Crystal record: HgCd7S6Se2 (P3m1)

HgCd7S6Se2 was modelled from HgZn7S6Se2 (P3m1; itself made from ZnS by substitution) by replacing Zn by Cd.

VASP relaxed the cell in r2SCAN, with PBE PAW potentials (S, Se, Cd, Hg), a 450 eV cutoff, Gaussian smearing of 0.02 eV. That geometry also served for the hybrid HSE06 (VASP). A copy was also relaxed with PBEsol (GPAW).

Computing times, on virtual CPUs of a shared AMD EPYC server
Method | k-points | One run
r2SCAN (VASP) | 7×7×1 | not given
PBEsol (GPAW) | 7×7×1 | 3.8 min on 4 CPUs
r2SCAN-L (VASP) | 7×7×1 | not given
SCAN (GPAW) | 7×7×1 | 12 min on 8 CPUs
SOGGA11-X (VASP) | 4×4×1 | not given
HSE06 (VASP) | 4×4×1 | not given
HSE06+BSE (VASP) | 8×8×1 | not given
One run is the wall time to compute the 16-atom cell from scratch, at fixed geometry with those k-points, plus any analysis of its bands, orbitals and charges, which differs between methods. The time of a method with +BSE in its name includes its semilocal bands and screening, but not the run whose gap it borrows.

Spin-orbit coupling is left out of the properties listed below, though the crystal holds Hg. The formation energy's elemental references include the S8 molecule. Optical values are for the mean permittivity over polarisations, from direct transitions, broadened by 0.1 eV or more, and lack excitons, local fields and phonons. They have a k-mesh of their own (10×10×2), which can leave them a few per cent off. For HSE06 they come from the transitions of r2SCAN, all moved by the difference between the direct gaps, which can jump by a few tenths of an eV where that gap changes its k-point or its bands. The onset of absorption is not the band gap. In tests on known crystals, it was typically 23% too low in PBEsol and 8% too low in r2SCAN, but 9% too high with the hybrid HSE06.

The crystal is trigonal (P3m1). Its primitive cell in extended XYZ format, in Å:
16
Lattice="4.2091 0 0 -2.1045 3.6452 0 0 0 27.5082" pbc="T T T"
S 2.105 1.215 26.792
S 0 2.43 6.011
S 2.105 1.215 9.373
S 0 2.43 12.794
S 2.105 1.215 19.787
S 0 0 2.647
Cd 0 2.43 20.601
Cd 0 2.43 3.46
Cd 0 0 0.096
Cd 2.105 1.215 24.247
Cd 2.105 1.215 6.82
Cd 0 0 13.594
Cd 2.105 1.215 17.243
Se 0 0 16.252
Se 0 2.43 23.258
Hg 0 2.43 10.224

Method | Band gap (eV) | Formation energy (eV/atom) | Volume per atom (Å³) | Onset of strong absorption (10 per μm), in eV
r2SCAN | 0.90 | −0.704 | 26.38 | 2.78
HSE06 | 1.46 | n/a | n/a | 3.09
PBEsol | 0.46 | −0.564 | 25.55 | 2.37

In r2SCAN the gap is direct; the valence edge is mainly Se p and S p; the conduction edge is mainly Cd s and S s. SOGGA11-X typically makes a semiconductor's gap 1.6 eV too wide. The hybrid SOGGA11-X in the program VASP disagrees on the band gap, giving 3.20 eV.

At 0 K, the machine-learned potential PET-OMat-S finds no imaginary vibration in a supercell of 64 atoms.